Orthorhombic MgSiO3 from first principles

MgSiO3 was derived from ZnSiO3 (C2/c) by replacing Zn by Mg.

How was it computed?
We optimised the atoms and lattice with plane-wave PBEsol, keeping the symmetry. We then ran the hybrid PBE0 on the result. For comparison we relaxed it with the machine-learned potential SevenNet-0.

Computing times, on virtual CPUs of a shared Intel Xeon (Granite Rapids) server
Method | k-points | One run
PBEsol | 4×4×4 | 72 s on 1 CPU
r2SCAN+D3(BJ)-ATM | 4×4×4 | 45 s on 1 CPU
PBE0 | 2×2×2 | 1.8 min on 1 CPU
SevenNet-0 | n/a | 1.7 s on 1 CPU
One run is the wall time to compute the 20-atom cell from scratch, at fixed geometry with those k-points, plus any analysis of its bands, orbitals and charges, which differs between methods.

Where are the atoms?
{"space_group": "Ibam (No. 72)", "abc_angstrom": [9.509, 10.786, 5.495], "angles": [90, 90, 90], "sites": [["O", "8f", 0.2526, 0, 0.25], ["O", "8j", 0.1085, 0.3317, 0], ["O", "8j", 0.3915, 0.3349, 0], ["Si", "8j", 0.2488, 0.4171, 0], ["Mg", "8g", 0, 0.2485, 0.25]]}

Mg has 4 O at 1.94 Å; Si has 4 O at 1.62 to 1.64 Å.

What does the calculation predict?
Property | Method and value
Band gap (eV) | PBEsol gives 4.32, PBE0 gives 6.86
Formation energy (eV/atom) | PBEsol gives −2.818, SevenNet-0 gives −2.813
Volume per atom (Å³) | PBEsol gives 14.09, SevenNet-0 gives 14.39
Bulk modulus (GPa) | SevenNet-0 gives 116
Harmonic-mean electron mass (m_e) | PBEsol gives 0.494
Harmonic-mean hole mass (m_e) | PBEsol gives 2.14

In PBEsol the gap is indirect; the valence edge is mainly O p; the conduction edge is mainly Mg s and O s. The force field rigid-ion Morse has no result, as it relaxes the crystal to another structure.

What has been measured?
A sample of this composition has been made, with a cell that fits R-3 (Reynard et al., 1996).

What is known of its stability?
At 0 K, SevenNet-0 finds no imaginary vibration at the zone centre.